Relaxed structures: Ta2B

A uniaxial stress strained Ta2B along [100]. Positive strain is tensile. The atoms and the rest of the lattice relaxed, so that the only stress is the imposed one.

Ta2B (I4/mcm), -1.5% uniaxial strain along [100], relaxed in r2SCAN (VASP):
{"group": "Ibam", "cell": {"a": 5.703, "b": 5.801, "c": 4.894}, "sites": [["B", "4a", 0, 0, 0.25], ["Ta", "8j", 0.1668, 0.3329, 0.5]]}

Ta2B (I4/mcm), -1.5% uniaxial strain along [100], relaxed in PBEsol (VASP):
{"group": "Ibam", "cell": {"a": 5.669, "b": 5.767, "c": 4.871}, "sites": [["B", "4a", 0, 0, 0.25], ["Ta", "8j", 0.167, 0.3326, 0.5]]}

Ta2B (I4/mcm), +1.5% uniaxial strain along [100], relaxed in r2SCAN (VASP):
{"group": "Ibam", "cell": {"a": 5.782, "b": 5.877, "c": 4.85}, "sites": [["B", "4a", 0, 0, 0.25], ["Ta", "8j", 0.1666, 0.3331, 0]]}

Ta2B (I4/mcm), +1.5% uniaxial strain along [100], relaxed in PBEsol (VASP):
{"group": "Ibam", "cell": {"a": 5.745, "b": 5.842, "c": 4.828}, "sites": [["B", "4a", 0, 0, 0.25], ["Ta", "8j", 0.1669, 0.3327, 0]]}

Ta2B (I4/mcm), +3% uniaxial strain along [100], relaxed in r2SCAN (VASP):
{"group": "Ibam", "cell": {"a": 5.775, "b": 5.964, "c": 4.828}, "sites": [["B", "4a", 0, 0, 0.25], ["Ta", "8j", 0.1662, 0.333, 0]]}

Ta2B (I4/mcm), +3% uniaxial strain along [100], relaxed in PBEsol (VASP):
{"group": "Ibam", "cell": {"a": 5.736, "b": 5.928, "c": 4.806}, "sites": [["B", "4a", 0, 0, 0.25], ["Ta", "8j", 0.1665, 0.3326, 0]]}

Ta2B (I4/mcm), +3% uniaxial strain along [100], other dimensions held, relaxed in r2SCAN (VASP):
{"group": "Ibam", "cell": {"a": 5.79, "b": 5.964, "c": 4.873}, "sites": [["B", "4a", 0, 0, 0.25], ["Ta", "8j", 0.1665, 0.3329, 0]]}

Ta2B (I4/mcm), +3% uniaxial strain along [100], other dimensions held, relaxed in PBEsol (VASP):
{"group": "Ibam", "cell": {"a": 5.755, "b": 5.928, "c": 4.85}, "sites": [["B", "4a", 0, 0, 0.25], ["Ta", "8j", 0.1667, 0.3324, 0]]}
